Relaxed structures: Y2O3

In Y2O3, one Y atom in 16 (site 1 of 2) was replaced by Pd, Ce or Au. All runs used one cell of 40 atoms, in which the atoms and the lattice relaxed.

Pd substituting for Y (site 1 of 2) in Y2O3 (Ia-3), 1 in 16, spin-polarized, relaxed in PBEsol:
{"group": "P-1", "cell": {"a": 9.045, "b": 9.072, "c": 9.128, "alpha": 109.91, "beta": 109.3, "gamma": 108.86}, "sites": [["O", "2i", 0.0052, 0.7879, 0.5415], ["O", "2i", 0.0304, 0.2606, 0.9924], ["O", "2i", 0.0418, 0.51, 0.7697], ["O", "2i", 0.2214, 0.0107, 0.4676], ["O", "2i", 0.23, 0.9685, 0.9598], ["O", "2i", 0.236, 0.2486, 0.7809], ["O", "2i", 0.2626, 0.2311, 0.2734], ["O", "2i", 0.266, 0.5404, 0.5112], ["O", "2i", 0.2707, 0.7317, 0.2427], ["O", "2i", 0.4567, 0.7296, 0.9688], ["O", "2i", 0.4674, 0.9561, 0.7255], ["O", "2i", 0.4871, 0.5327, 0.2624], ["Pd", "1b", 0, 0, 0.5], ["Y", "1c", 0, 0.5, 0], ["Y", "1d", 0.5, 0, 0], ["Y", "1h", 0.5, 0.5, 0.5], ["Y", "2i", 0.032, 0.2795, 0.2512], ["Y", "2i", 0.2115, 0.751, 0.466], ["Y", "2i", 0.2464, 0.9674, 0.2176], ["Y", "2i", 0.2518, 0.4645, 0.7184], ["Y", "2i", 0.2826, 0.2506, 0.0331], ["Y", "2i", 0.4624, 0.2147, 0.749]]}

Pd substituting for Y (site 1 of 2) in Y2O3 (Ia-3), 1 in 16, spin-polarized, relaxed in r2SCAN:
{"group": "P-1", "cell": {"a": 9.102, "b": 9.128, "c": 9.186, "alpha": 109.92, "beta": 109.3, "gamma": 108.85}, "sites": [["O", "2i", 0.0053, 0.7879, 0.5417], ["O", "2i", 0.0308, 0.2607, 0.9924], ["O", "2i", 0.0419, 0.5098, 0.7697], ["O", "2i", 0.2212, 0.0106, 0.4673], ["O", "2i", 0.2298, 0.9681, 0.9593], ["O", "2i", 0.2361, 0.2486, 0.7811], ["O", "2i", 0.2628, 0.2309, 0.2734], ["O", "2i", 0.2659, 0.5406, 0.5111], ["O", "2i", 0.2709, 0.7318, 0.2426], ["O", "2i", 0.4563, 0.7295, 0.9685], ["O", "2i", 0.4671, 0.956, 0.7253], ["O", "2i", 0.4872, 0.533, 0.2627], ["Pd", "1b", 0, 0, 0.5], ["Y", "1c", 0, 0.5, 0], ["Y", "1d", 0.5, 0, 0], ["Y", "1h", 0.5, 0.5, 0.5], ["Y", "2i", 0.032, 0.2794, 0.2512], ["Y", "2i", 0.2118, 0.751, 0.4662], ["Y", "2i", 0.2464, 0.9675, 0.2177], ["Y", "2i", 0.2516, 0.4645, 0.7186], ["Y", "2i", 0.2825, 0.2506, 0.0328], ["Y", "2i", 0.4625, 0.2151, 0.7491]]}

Ce substituting for Y (site 1 of 2) in Y2O3 (Ia-3), 1 in 16, spin-polarized, relaxed in PBEsol:
{"group": "R-3", "cell": {"a": 14.971, "c": 9.14}, "sites": [["Ce", "3b", 0, 0, 0.5], ["O", "18f", 0.0012, 0.7295, 0.7617], ["O", "18f", 0.0061, 0.4822, 0.2547], ["O", "18f", 0.0659, 0.1631, 0.8911], ["O", "18f", 0.0745, 0.9129, 0.3849], ["Y", "9d", 0, 0.5, 0.5], ["Y", "18f", 0.0101, 0.7694, 0.5224], ["Y", "18f", 0.0725, 0.1779, 0.1437]]}

Ce substituting for Y (site 1 of 2) in Y2O3 (Ia-3), 1 in 16, spin-polarized, relaxed in r2SCAN:
{"group": "R-3", "cell": {"a": 15.073, "c": 9.199}, "sites": [["Ce", "3a", 0, 0, 0], ["O", "18f", 0.0014, 0.7293, 0.2622], ["O", "18f", 0.0061, 0.4822, 0.755], ["O", "18f", 0.0657, 0.1629, 0.3907], ["O", "18f", 0.0749, 0.9122, 0.8844], ["Y", "9e", 0, 0.5, 0], ["Y", "18f", 0.0099, 0.7691, 0.0224], ["Y", "18f", 0.0728, 0.1781, 0.6438]]}

Au substituting for Y (site 1 of 2) in Y2O3 (Ia-3), 1 in 16, spin-polarized, relaxed in PBEsol:
{"group": "R-3", "cell": {"a": 14.865, "c": 9.149}, "sites": [["Au", "3b", 0, 0, 0.5], ["O", "18f", 0.0003, 0.2708, 0.24], ["O", "18f", 0.0067, 0.4819, 0.2539], ["O", "18f", 0.0663, 0.1637, 0.8929], ["O", "18f", 0.072, 0.9166, 0.3854], ["Y", "9d", 0, 0.5, 0.5], ["Y", "18f", 0.0115, 0.773, 0.5225], ["Y", "18f", 0.0722, 0.1766, 0.145]]}

Au substituting for Y (site 1 of 2) in Y2O3 (Ia-3), 1 in 16, spin-polarized, relaxed in r2SCAN:
{"group": "R-3", "cell": {"a": 14.958, "c": 9.206}, "sites": [["Au", "3a", 0, 0, 0], ["O", "18f", 0.0003, 0.271, 0.7399], ["O", "18f", 0.0068, 0.4818, 0.7538], ["O", "18f", 0.0661, 0.1637, 0.3927], ["O", "18f", 0.072, 0.9168, 0.8853], ["Y", "9e", 0, 0.5, 0], ["Y", "18f", 0.0114, 0.7729, 0.0223], ["Y", "18f", 0.0722, 0.1766, 0.6452]]}
